Relaxed structures: As2Te3

In As2Te3, one As atom in 12 (next to 6 Te) was replaced by Mg, Ge or Pb. All runs used one cell of 30 atoms, in which the atoms and the lattice relaxed.

As2Te3 (C2/m), relaxed in PBE+D3(BJ):
{"group": "C2/m", "cell": {"a": 14.163, "b": 4.027, "c": 9.741, "beta": 95.79}, "sites": [["As", "4i", 0.1146, 0.5, 0.449], ["As", "4i", 0.1998, 0, 0.1412], ["Te", "4i", 0.0287, 0, 0.2869], ["Te", "4i", 0.1228, 0.5, 0.9614], ["Te", "4i", 0.2188, 0, 0.6595]]}

Mg substituting for As (next to 6 Te) in As2Te3 (C2/m), 1 in 12, relaxed in PBE+D3(BJ):
30
Lattice="-6.0806 0.7959 -6.8797 -6.0806 -0.7959 6.8797 0 9.8206 -0.0851" pbc="T T T"
Te -6.081 3.543 -6.585
As -6.081 1.846 -4.157
Te -6.081 6.909 -3.964
Te -8.093 3.716 -3.019
Te -4.068 3.716 -3.019
As -8.107 8.768 -2.784
As -4.054 8.768 -2.784
Te -10.093 0.602 -1.662
Te -6.081 0.608 -1.686
Te -2.068 0.602 -1.662
As -10.117 5.576 -1.601
As -6.081 5.593 -1.633
As -2.045 5.576 -1.601
Te -8.096 7.084 -0.41
Te -4.066 7.084 -0.41
Te -8.091 2.788 0.33
Te -4.07 2.788 0.33
As -10.144 4.218 1.504
As -6.081 4.234 1.539
As -2.017 4.218 1.504
Te -10.129 9.23 1.565
Te -2.032 9.23 1.565
Te -6.081 9.277 1.561
As -8.09 1.038 2.724
As -4.071 1.038 2.724
Te -8.115 6.101 2.956
Te -4.047 6.101 2.956
Te -6.081 2.911 3.89
Mg -6.081 7.912 4.096
Te -6.081 6.236 6.453

Ge substituting for As (next to 6 Te) in As2Te3 (C2/m), 1 in 12, relaxed in PBE+D3(BJ):
30
Lattice="-6.0113 0.722 -7.0492 -6.0113 -0.722 7.0492 0 9.7338 0.0086" pbc="T T T"
Te -6.011 3.486 -6.658
As -6.011 1.804 -4.268
Te -6.011 6.822 -3.958
Te -8.01 3.617 -3.085
Te -4.013 3.617 -3.085
As -8.017 8.67 -2.793
As -4.005 8.67 -2.793
Te -10.004 0.581 -1.721
Te -6.011 0.584 -1.742
Te -2.018 0.581 -1.721
As -10.018 5.517 -1.605
As -6.011 5.524 -1.611
As -2.005 5.517 -1.605
Te -8.011 6.987 -0.392
Te -4.011 6.987 -0.392
Te -8.013 2.758 0.406
Te -4.01 2.758 0.406
As -10.015 4.222 1.633
As -6.011 4.211 1.633
As -2.008 4.222 1.633
Te -10.015 9.15 1.726
Te -6.011 9.171 1.707
Te -2.008 9.15 1.726
As -8.005 1.067 2.796
As -4.018 1.067 2.796
Te -8.012 6.094 3.105
Te -4.011 6.094 3.105
Te -6.011 2.894 3.97
Ge -6.011 7.93 4.262
Te -6.011 6.257 6.654

Pb substituting for As (next to 6 Te) in As2Te3 (C2/m), 1 in 12, relaxed in PBE+D3(BJ):
30
Lattice="-6.0705 0.7654 -7.0345 -6.0705 -0.7654 7.0345 0 9.8526 -0.0396" pbc="T T T"
Te -6.071 3.479 -6.699
As -6.071 1.83 -4.344
Te -6.071 6.895 -3.938
Te -8.055 3.656 -3.127
Te -4.086 3.656 -3.127
As -8.05 8.815 -2.842
As -4.091 8.815 -2.842
Te -6.071 0.599 -1.793
Te -9.89 0.741 -1.665
Te -2.251 0.741 -1.665
As -10.067 5.535 -1.645
As -2.074 5.535 -1.645
As -6.071 5.636 -1.575
Te -8.095 7.082 -0.4
Te -4.046 7.082 -0.4
Te -8.057 2.842 0.427
Te -4.084 2.842 0.427
Te -6.071 9.421 1.525
As -10.138 4.222 1.58
As -2.003 4.222 1.58
As -6.071 4.318 1.71
Te -10.113 9.242 1.657
Te -2.029 9.242 1.657
As -8.111 1.105 2.762
As -4.03 1.105 2.762
Te -8.184 6.049 3.031
Te -3.958 6.049 3.031
Te -6.071 2.897 3.978
Pb -6.071 8.066 4.281
Te -6.071 6.069 6.705
